Relaxed structures: MgZn4S4Se

A uniaxial stress strained MgZn4S4Se along [1-100]. Positive strain is tensile. Indices refer to the conventional cell of the ordered crystal (R3m). The atoms and the rest of the lattice relaxed, so that the only stress is the imposed one.

MgZn4S4Se (R3m), -0.75% uniaxial strain along [1-100], relaxed in LDA (VASP):
{"group": "Cm", "cell": {"a": 6.575, "b": 3.837, "c": 15.874, "beta": 98.0}, "sites": [["Mg", "2a", 0.0364, 0.5, 0.6026], ["S", "2a", 0.1786, 0.5, 0.0447], ["S", "2a", 0.2204, 0, 0.6593], ["S", "2a", 0.4497, 0.5, 0.852], ["S", "2a", 0.4856, 0, 0.4479], ["Se", "2a", 0.0826, 0, 0.2478], ["Zn", "2a", 0.1352, 0, 0.4011], ["Zn", "2a", 0.2284, 0.5, 0.1907], ["Zn", "2a", 0.2688, 0, 0.8055], ["Zn", "2a", 0.4977, 0.5, 0.9983]]}

MgZn4S4Se (R3m), +0.75% uniaxial strain along [1-100], relaxed in LDA (VASP):
{"group": "Cm", "cell": {"a": 6.674, "b": 3.813, "c": 15.826, "beta": 98.02}, "sites": [["Mg", "2a", 0.4679, 0, 0.3971], ["S", "2a", 0.02, 0.5, 0.5523], ["S", "2a", 0.0486, 0, 0.1483], ["S", "2a", 0.281, 0.5, 0.341], ["S", "2a", 0.3158, 0, 0.9555], ["Se", "2a", 0.4174, 0.5, 0.7524], ["Zn", "2a", 0.2318, 0.5, 0.1943], ["Zn", "2a", 0.2679, 0, 0.809], ["Zn", "2a", 0.3673, 0.5, 0.5986], ["Zn", "2a", 0.499, 0.5, 0.0014]]}

MgZn4S4Se (R3m), +1.5% uniaxial strain along [1-100], relaxed in LDA (VASP):
{"group": "Cm", "cell": {"a": 6.724, "b": 3.802, "c": 15.801, "beta": 98.03}, "sites": [["Mg", "2a", 0.4695, 0, 0.3969], ["S", "2a", 0.023, 0.5, 0.5524], ["S", "2a", 0.0474, 0, 0.1484], ["S", "2a", 0.2814, 0.5, 0.3412], ["S", "2a", 0.3132, 0, 0.9557], ["Se", "2a", 0.4177, 0.5, 0.7526], ["Zn", "2a", 0.2316, 0.5, 0.1942], ["Zn", "2a", 0.2665, 0, 0.8088], ["Zn", "2a", 0.3689, 0.5, 0.5984], ["Zn", "2a", 0.4974, 0.5, 0.0013]]}

MgZn4S4Se (R3m), +1.5% uniaxial strain along [1-100], other dimensions held, relaxed in LDA (VASP):
{"group": "Cm", "cell": {"a": 6.724, "b": 3.825, "c": 15.855, "beta": 98.13}, "sites": [["Mg", "2a", 0.4686, 0, 0.3969], ["S", "2a", 0.021, 0.5, 0.5525], ["S", "2a", 0.0481, 0, 0.1484], ["S", "2a", 0.2812, 0.5, 0.3412], ["S", "2a", 0.3149, 0, 0.9556], ["Se", "2a", 0.4174, 0.5, 0.7527], ["Zn", "2a", 0.2318, 0.5, 0.1942], ["Zn", "2a", 0.2672, 0, 0.8088], ["Zn", "2a", 0.3679, 0.5, 0.5985], ["Zn", "2a", 0.4986, 0.5, 0.0013]]}
